Relaxed structures: MgHg3Se4

In MgHg3Se4, one Hg atom in 12 (site 1 of 2) was replaced by Ga or In. All runs used one cell of 32 atoms, in which the atoms and the lattice relaxed.

MgHg3Se4 (I-42m), relaxed in vdW-DF3-opt1 (Quantum ESPRESSO):
{"group": "I-42m", "cell": {"a": 6.115, "c": 12.208}, "sites": [["Hg", "2b", 0, 0, 0.5], ["Hg", "4d", 0, 0.5, 0.25], ["Mg", "2a", 0, 0, 0], ["Se", "8i", 0.2431, 0.2431, 0.8783]]}

MgHg3Se4 (I-42m), relaxed in AM05 (SIESTA):
{"group": "I-42m", "cell": {"a": 6.141, "c": 12.268}, "sites": [["Hg", "2b", 0, 0, 0.5], ["Hg", "4d", 0, 0.5, 0.25], ["Mg", "2a", 0, 0, 0], ["Se", "8i", 0.2453, 0.2453, 0.8773]]}

Ga substituting for Hg (site 1 of 2) in MgHg3Se4 (I-42m), 1 in 12, relaxed in r2SCAN (VASP):
{"group": "I-4m2", "cell": {"a": 8.645, "c": 24.528}, "sites": [["Ga", "2b", 0, 0, 0.5], ["Hg", "2a", 0, 0, 0], ["Hg", "2c", 0, 0.5, 0.25], ["Hg", "2d", 0, 0.5, 0.75], ["Hg", "16j", 0.2429, 0.2514, 0.6249], ["Mg", "4e", 0, 0, 0.2448], ["Mg", "4f", 0, 0.5, 0.5], ["Se", "8i", 0, 0.2372, 0.4444], ["Se", "8i", 0, 0.2376, 0.6914], ["Se", "8i", 0, 0.248, 0.1855], ["Se", "8i", 0, 0.2588, 0.94]]}

Ga substituting for Hg (site 1 of 2) in MgHg3Se4 (I-42m), 1 in 12, relaxed in PBEsol (VASP):
{"group": "I-4m2", "cell": {"a": 8.605, "c": 24.332}, "sites": [["Ga", "2b", 0, 0, 0.5], ["Hg", "2a", 0, 0, 0], ["Hg", "2c", 0, 0.5, 0.25], ["Hg", "2d", 0, 0.5, 0.75], ["Hg", "16j", 0.2432, 0.2509, 0.6247], ["Mg", "4e", 0, 0, 0.2447], ["Mg", "4f", 0, 0.5, 0.5], ["Se", "8i", 0, 0.2372, 0.4435], ["Se", "8i", 0, 0.2395, 0.691], ["Se", "8i", 0, 0.2499, 0.1854], ["Se", "8i", 0, 0.2569, 0.9397]]}

Ga substituting for Hg (site 1 of 2) in MgHg3Se4 (I-42m), 1 in 12, relaxed in vdW-DF3-opt1 (Quantum ESPRESSO):
{"group": "I-4m2", "cell": {"a": 8.624, "c": 24.428}, "sites": [["Ga", "2b", 0, 0, 0.5], ["Hg", "2a", 0, 0, 0], ["Hg", "2c", 0, 0.5, 0.25], ["Hg", "2d", 0, 0.5, 0.75], ["Hg", "16j", 0.2428, 0.2511, 0.6247], ["Mg", "4e", 0, 0, 0.2444], ["Mg", "4f", 0, 0.5, 0.0004], ["Se", "8i", 0, 0.2379, 0.6915], ["Se", "8i", 0, 0.238, 0.4437], ["Se", "8i", 0, 0.2488, 0.1855], ["Se", "8i", 0, 0.2585, 0.94]]}

Ga substituting for Hg (site 1 of 2) in MgHg3Se4 (I-42m), 1 in 12, relaxed in AM05 (SIESTA):
{"group": "I-4m2", "cell": {"a": 8.677, "c": 24.497}, "sites": [["Ga", "2b", 0, 0, 0.5], ["Hg", "2a", 0, 0, 0], ["Hg", "2c", 0, 0.5, 0.25], ["Hg", "2d", 0, 0.5, 0.75], ["Hg", "16j", 0.2423, 0.2501, 0.6245], ["Mg", "4e", 0, 0, 0.2438], ["Mg", "4f", 0, 0.5, 0.5004], ["Se", "8i", 0, 0.2388, 0.4428], ["Se", "8i", 0, 0.2398, 0.6912], ["Se", "8i", 0, 0.2515, 0.1848], ["Se", "8i", 0, 0.2558, 0.9391]]}

In substituting for Hg (site 1 of 2) in MgHg3Se4 (I-42m), 1 in 12, relaxed in r2SCAN (VASP):
{"group": "I-4m2", "cell": {"a": 8.692, "c": 24.601}, "sites": [["Hg", "2a", 0, 0, 0], ["Hg", "2c", 0, 0.5, 0.25], ["Hg", "2d", 0, 0.5, 0.75], ["Hg", "16j", 0.2441, 0.2533, 0.8738], ["In", "2b", 0, 0, 0.5], ["Mg", "4e", 0, 0, 0.2476], ["Mg", "4f", 0, 0.5, 0.5], ["Se", "8i", 0, 0.2401, 0.6904], ["Se", "8i", 0, 0.2448, 0.1878], ["Se", "8i", 0, 0.2514, 0.4401], ["Se", "8i", 0, 0.2583, 0.9401]]}

In substituting for Hg (site 1 of 2) in MgHg3Se4 (I-42m), 1 in 12, relaxed in PBEsol (VASP):
{"group": "I-4m2", "cell": {"a": 8.645, "c": 24.432}, "sites": [["Hg", "2a", 0, 0, 0], ["Hg", "2c", 0, 0.5, 0.25], ["Hg", "2d", 0, 0.5, 0.75], ["Hg", "16j", 0.245, 0.2531, 0.874], ["In", "2b", 0, 0, 0.5], ["Mg", "4e", 0, 0, 0.2476], ["Mg", "4f", 0, 0.5, 0.5003], ["Se", "8i", 0, 0.2422, 0.6901], ["Se", "8i", 0, 0.2468, 0.1876], ["Se", "8i", 0, 0.2512, 0.4393], ["Se", "8i", 0, 0.2562, 0.9396]]}

In substituting for Hg (site 1 of 2) in MgHg3Se4 (I-42m), 1 in 12, relaxed in vdW-DF3-opt1 (Quantum ESPRESSO):
{"group": "I-4m2", "cell": {"a": 8.667, "c": 24.507}, "sites": [["Hg", "2a", 0, 0, 0], ["Hg", "2c", 0, 0.5, 0.25], ["Hg", "2d", 0, 0.5, 0.75], ["Hg", "16j", 0.2446, 0.2534, 0.874], ["In", "2b", 0, 0, 0.5], ["Mg", "4e", 0, 0, 0.2474], ["Mg", "4f", 0, 0.5, 0.0001], ["Se", "8i", 0, 0.2406, 0.6905], ["Se", "8i", 0, 0.2456, 0.1878], ["Se", "8i", 0, 0.2519, 0.4396], ["Se", "8i", 0, 0.2578, 0.94]]}

In substituting for Hg (site 1 of 2) in MgHg3Se4 (I-42m), 1 in 12, relaxed in AM05 (SIESTA):
{"group": "I-4m2", "cell": {"a": 8.721, "c": 24.586}, "sites": [["Hg", "2a", 0, 0, 0], ["Hg", "2c", 0, 0.5, 0.25], ["Hg", "2d", 0, 0.5, 0.75], ["Hg", "16j", 0.2458, 0.2535, 0.8741], ["In", "2b", 0, 0, 0.5], ["Mg", "4e", 0, 0, 0.2473], ["Mg", "4f", 0, 0.5, 0.5007], ["Se", "8i", 0, 0.243, 0.69], ["Se", "8i", 0, 0.2478, 0.1873], ["Se", "8i", 0, 0.2527, 0.4386], ["Se", "8i", 0, 0.255, 0.9391]]}
